Relaxed structures: Sn2Si5

Films of Sn2Si5 were cut with (001) or (100) faces. Hydrogen caps every broken bond. Indices refer to the conventional cell of the ordered crystal (C2/m). On the cubic axes of the simpler crystal in which Si and Sn aren't told apart, (001) is of the type {331} and (100) is of the type {211}. The in-plane lattice was held at the bulk's, and all atoms relaxed.

Sn2Si5 (C2/m), relaxed in r2SCAN+rVV10:
{"group": "C2/m", "cell": {"a": 17.673, "b": 4.061, "c": 9.965, "beta": 111.84}, "sites": [["Si", "4i", 0.0109, 0.5, 0.3905], ["Si", "4i", 0.0784, 0, 0.367], ["Si", "4i", 0.1537, 0.5, 0.0667], ["Si", "4i", 0.2155, 0, 0.7557], ["Si", "4i", 0.2183, 0, 0.5207], ["Sn", "4i", 0.0778, 0, 0.1071], ["Sn", "4i", 0.1385, 0.5, 0.7977]]}

The (001) surface of Sn2Si5 (C2/m), 9.2 Å film, hydrogen-capped, relaxed in HSE06:
20
Lattice="9.0833 0.0018 0 -0.9122 3.9655 0 0 0 23.8357" pbc="T T F"
H 2.525 2.669 6.57
H 7.818 3.886 7.108
H 5.998 1.38 7.56
Si 1.92 2.529 7.928
Sn 0.915 0.211 8.228
Sn 5.483 1.261 9.196
Si 3.546 2.903 9.562
Si 0.021 0.005 10.652
Si 7.392 1.7 10.899
Si 2.676 2.703 11.744
Si 1.874 0.431 12.091
Si 6.241 1.436 12.937
Si 4.529 3.129 13.184
Si 1.004 0.231 14.273
Sn 8.151 1.875 14.64
Sn 3.635 2.924 15.607
Si 2.63 0.605 15.908
H 7.636 1.756 16.276
H 4.903 3.215 16.728
H 2.025 0.466 17.266

The (001) surface of Sn2Si5 (C2/m), 9.2 Å film, hydrogen-capped, relaxed in PBEsol:
20
Lattice="9.0601 0.0004 0 -0.9105 3.958 0 0 0 23.8357" pbc="T T F"
H 2.514 2.662 6.562
H 7.77 3.871 7.129
H 5.99 1.378 7.556
Si 1.91 2.523 7.935
Sn 0.906 0.208 8.244
Sn 5.473 1.259 9.203
Si 3.536 2.897 9.566
Si 0.022 0.005 10.663
Si 7.378 1.697 10.904
Si 2.666 2.697 11.743
Si 1.872 0.431 12.093
Si 6.221 1.431 12.932
Si 4.516 3.123 13.173
Si 1.002 0.231 14.27
Sn 8.125 1.869 14.633
Sn 3.633 2.919 15.592
Si 2.628 0.604 15.901
H 7.609 1.75 16.279
H 4.918 3.215 16.706
H 2.024 0.466 17.274

The (001) surface of Sn2Si5 (C2/m), 9.2 Å film, hydrogen-capped, relaxed in r2SCAN:
20
Lattice="9.0905 0.0017 0 -0.9129 3.9687 0 0 0 23.8357" pbc="T T F"
H 2.528 2.671 6.567
H 7.821 3.888 7.108
H 5.995 1.379 7.552
Si 1.922 2.531 7.925
Sn 0.915 0.211 8.227
Sn 5.487 1.262 9.193
Si 3.547 2.905 9.56
Si 0.022 0.005 10.653
Si 7.399 1.702 10.899
Si 2.679 2.706 11.744
Si 1.875 0.431 12.092
Si 6.245 1.437 12.937
Si 4.532 3.132 13.183
Si 1.007 0.232 14.275
Sn 8.157 1.876 14.643
Sn 3.639 2.926 15.608
Si 2.632 0.605 15.911
H 7.649 1.76 16.283
H 4.91 3.219 16.728
H 2.026 0.466 17.268

The (001) surface of Sn2Si5 (C2/m), 9.2 Å film, hydrogen-capped, relaxed in r2SCAN+rVV10:
20
Lattice="9.067 0.0021 0 -0.9104 3.9578 0 0 0 23.8357" pbc="T T F"
H 2.522 2.664 6.568
H 7.78 3.873 7.124
H 5.987 1.377 7.552
Si 1.914 2.524 7.926
Sn 0.905 0.208 8.234
Sn 5.477 1.26 9.193
Si 3.537 2.897 9.561
Si 0.022 0.005 10.658
Si 7.381 1.698 10.901
Si 2.671 2.698 11.742
Si 1.871 0.43 12.094
Si 6.228 1.433 12.934
Si 4.52 3.123 13.178
Si 1.006 0.231 14.274
Sn 8.132 1.871 14.642
Sn 3.637 2.92 15.602
Si 2.628 0.605 15.91
H 7.622 1.753 16.283
H 4.918 3.215 16.712
H 2.02 0.465 17.267

The (100) surface of Sn2Si5 (C2/m), 16.4 Å film, hydrogen-capped, relaxed in HSE06:
36
Lattice="4.0691 0 0 0 9.9655 0 0 0 31.7815" pbc="T T F"
H 2.035 2.541 6.72
H 2.035 4.889 7.155
H 0 0.003 7.291
Si 2.035 3.557 7.815
H 2.035 6.719 8.355
Sn 0 0.535 8.924
Si 0 3.111 9.003
Sn 2.035 7.056 10.036
Si 2.035 9.621 10.173
Si 0 6.101 11.238
Si 0 3.746 11.281
Si 2.035 0.568 12.322
Si 2.035 2.925 12.325
Si 0 7.02 13.379
Sn 0 9.608 13.587
Si 2.035 3.539 14.622
Sn 2.035 6.124 14.618
Si 0 2.861 15.733
Si 0 0.528 16.048
Sn 2.035 7.23 17.163
Si 2.035 9.816 17.159
Sn 0 3.746 18.194
Si 0 6.334 18.403
Si 2.035 0.464 19.457
Si 2.035 2.821 19.46
Si 0 7.253 20.543
Si 0 9.608 20.5
Si 2.035 3.733 21.608
Sn 2.035 6.299 21.745
Si 0 0.278 22.779
Sn 0 2.854 22.857
H 2.035 6.635 23.426
Si 2.035 9.797 23.967
H 0 3.386 24.491
H 2.035 8.465 24.626
H 2.035 0.848 25.062

The (100) surface of Sn2Si5 (C2/m), 16.4 Å film, hydrogen-capped, relaxed in PBEsol:
36
Lattice="4.0614 0 0 0 9.956 0 0 0 31.7815" pbc="T T F"
H 2.031 2.571 6.74
H 2.031 4.94 7.209
H 0 0.044 7.293
Si 2.031 3.585 7.856
H 2.031 6.705 8.346
Sn 0 0.557 8.942
Si 0 3.13 9.035
Sn 2.031 7.051 10.037
Si 2.031 9.617 10.181
Si 0 6.103 11.246
Si 0 3.754 11.307
Si 2.031 0.575 12.326
Si 2.031 2.929 12.334
Si 0 7.024 13.382
Sn 0 9.607 13.595
Si 2.031 3.534 14.627
Sn 2.031 6.118 14.619
Si 0 2.857 15.73
Si 0 0.528 16.051
Sn 2.031 7.223 17.162
Si 2.031 9.808 17.155
Sn 0 3.734 18.187
Si 0 6.317 18.4
Si 2.031 0.456 19.447
Si 2.031 2.81 19.455
Si 0 7.238 20.535
Si 0 9.588 20.475
Si 2.031 3.725 21.6
Sn 2.031 6.291 21.744
Si 0 0.255 22.747
Sn 0 2.829 22.839
H 2.031 6.636 23.435
Si 2.031 9.756 23.926
H 0 3.342 24.489
H 2.031 8.401 24.572
H 2.031 0.815 25.041

The (100) surface of Sn2Si5 (C2/m), 16.4 Å film, hydrogen-capped, relaxed in r2SCAN:
36
Lattice="4.0724 0 0 0 9.9842 0 0 0 31.7815" pbc="T T F"
H 2.036 2.536 6.722
H 2.036 4.884 7.137
H 0 0.007 7.285
Si 2.036 3.559 7.809
H 2.036 6.746 8.34
Sn 0 0.537 8.921
Si 0 3.118 8.998
Sn 2.036 7.07 10.026
Si 2.036 9.639 10.171
Si 0 6.11 11.23
Si 0 3.754 11.277
Si 2.036 0.571 12.318
Si 2.036 2.93 12.321
Si 0 7.032 13.371
Sn 0 9.625 13.586
Si 2.036 3.545 14.62
Sn 2.036 6.135 14.616
Si 0 2.865 15.731
Si 0 0.53 16.051
Sn 2.036 7.244 17.166
Si 2.036 9.835 17.162
Sn 0 3.754 18.196
Si 0 6.347 18.411
Si 2.036 0.465 19.46
Si 2.036 2.824 19.464
Si 0 9.626 20.505
Si 0 7.269 20.552
Si 2.036 3.74 21.611
Sn 2.036 6.31 21.755
Si 0 0.277 22.783
Sn 0 2.858 22.86
H 2.036 6.633 23.441
Si 2.036 9.82 23.972
H 0 3.388 24.497
H 2.036 8.495 24.645
H 2.036 0.859 25.06

The (100) surface of Sn2Si5 (C2/m), 16.4 Å film, hydrogen-capped, relaxed in r2SCAN+rVV10:
36
Lattice="4.0612 0 0 0 9.9652 0 0 0 31.7815" pbc="T T F"
H 2.031 2.525 6.741
H 2.031 4.878 7.148
H 0 0.005 7.3
Si 2.031 3.554 7.824
H 2.031 6.735 8.344
Sn 0 0.536 8.937
Si 0 3.115 9.015
Sn 2.031 7.052 10.032
Si 2.031 9.617 10.186
Si 0 6.097 11.239
Si 0 3.745 11.29
Si 2.031 0.568 12.329
Si 2.031 2.923 12.33
Si 0 7.02 13.375
Sn 0 9.605 13.595
Si 2.031 3.537 14.623
Sn 2.031 6.122 14.62
Si 0 2.86 15.73
Si 0 0.529 16.052
Sn 2.031 7.232 17.162
Si 2.031 9.816 17.159
Sn 0 3.749 18.186
Si 0 6.334 18.406
Si 2.031 0.466 19.451
Si 2.031 2.821 19.453
Si 0 7.257 20.543
Si 0 9.609 20.491
Si 2.031 3.737 21.595
Sn 2.031 6.302 21.749
Si 0 0.274 22.766
Sn 0 2.853 22.845
H 2.031 6.618 23.438
Si 2.031 9.8 23.957
H 0 3.384 24.482
H 2.031 8.476 24.634
H 2.031 0.864 25.041
